CuSbN2 (I-42d)

CuSbN2 was modelled from CuPN2 (I-42d) by replacing P by Sb.

We optimised the atoms and lattice with plane-wave LDA in VASP, keeping the symmetry. For comparison we relaxed it with the machine-learned potential PET-MAD-S 1.6.

Computing times, on virtual CPUs of a shared server
Method | k-points | One run
LDA (VASP) | 11×11×11 | 3.3 min on 2 CPUs
r2SCAN+rVV10 (VASP) | 11×11×11 | 15 min on 8 CPUs
PET-MAD-S 1.6 | n/a | under 1 s on 1 CPU
One run is the wall time to compute the 8-atom cell from scratch, at fixed geometry with those k-points, plus any analysis of its bands, orbitals and charges, which differs between methods.

Property | Method and value
Band gap (eV) | LDA gives 0.02
Formation energy (eV/atom) | LDA gives 0.319, PET-MAD-S 1.6 gives 0.496
Volume per atom (Å³) | LDA gives 12.86, PET-MAD-S 1.6 gives 13.22
Bulk modulus (GPa) | PET-MAD-S 1.6 gives 136

The LDA gap is so narrow that the bands may be crossed or inverted.

At 0 K, PET-MAD-S 1.6 finds no imaginary vibration in a supercell of 64 atoms. In LDA it is unstable against its elements.

The crystal is tetragonal (I-42d). Its primitive cell in POSCAR format:
CuSbN2
1.0
-2.3287 2.3287 4.7425
2.3287 -2.3287 4.7425
2.3287 2.3287 -4.7425
N Sb Cu
4 2 2
Direct
0.375 0.8713 0.9963
0.875 0.3787 0.0037
0.6213 0.625 0.4963
0.1287 0.125 0.5037
0 0 0
0.75 0.25 0.5
0.5 0.5 0
0.25 0.75 0.5

Cu has 4 N at 2.02 Å; Sb has 4 N at 2.04 Å.